Computed properties of Sr4PBiO (I4mm)

The starting structure is a calculated one from the Alexandria database (agm005057120).

The geometry is from HSE06 (VASP, 520 eV cutoff) under symmetry constraints. Values from r2SCAN (VASP), the machine-learned potential MACE-MPA-0+D3(BJ) and revTPSS (VASP) follow a separate relaxation.

Computing times, on virtual CPUs of a shared Intel Xeon server
Method | k-points | One run
HSE06 (VASP) | 3×3×3 | 8.4 min on 4 CPUs
r2SCAN (VASP) | 5×5×5 | 4.1 min on 1 CPU
revTPSS (VASP) | 5×5×5 | 2 min on 4 CPUs
SCAN+rVV10 (VASP) | 5×5×5 | 2.9 min on 2 CPUs
PBE0 (VASP) | 3×3×3 | 3.9 min on 16 CPUs
MACE-MPA-0+D3(BJ) | n/a | under 1 s on 1 CPU
One run is the wall time to compute the 7-atom cell from scratch, at fixed geometry with those k-points, plus any analysis of its bands, orbitals and charges, which differs between methods. Semilocal runs correct the energies, forces and stresses of HSE06 (VASP) and PBE0 (VASP) for a coarse k-mesh, and a single run's time leaves them out.

Spin-orbit coupling is left out of the properties listed below, though the crystal holds Bi. The formation energy's elemental references include orthorhombic P. The HSE06 k-mesh is coarse, which can put its gap about 0.05 eV off.

The crystal is tetragonal, I4mm (No. 107), with a = 4.886 Å, c = 17.257 Å. Its sites are O 2a (0, 0, 0.8588); P 2a (0, 0, 0.4659); Sr 2a (0, 0, 0.9998), 2a (0, 0, 0.6432), 4b (0, 1/2, 0.3424); Bi 2a (0, 0, 0.1954).

At 0 K, PBEsol in the program VASP finds no imaginary vibration at the zone centre.

Property | Method and value
Band gap (eV) | HSE06 gives 1.71, r2SCAN gives 1.45, revTPSS gives 1.11
Formation energy (eV/atom) | HSE06 gives −1.625, r2SCAN gives −1.753, MACE-MPA-0+D3(BJ) gives −1.611
Volume per atom (Å³) | HSE06 gives 29.42, r2SCAN gives 29.51, MACE-MPA-0+D3(BJ) gives 28.74, revTPSS gives 29.56
Bulk modulus (GPa) | MACE-MPA-0+D3(BJ) gives 44
Harmonic-mean electron mass (m_e) | r2SCAN gives 0.271
Shear modulus (GPa) | MACE-MPA-0+D3(BJ) gives 25

In HSE06 the valence edge is mainly Bi p. PBE0 typically makes a semiconductor's gap 0.5 eV too wide. The hybrid PBE0 in the program VASP disagrees on the band gap, giving 2.39 eV.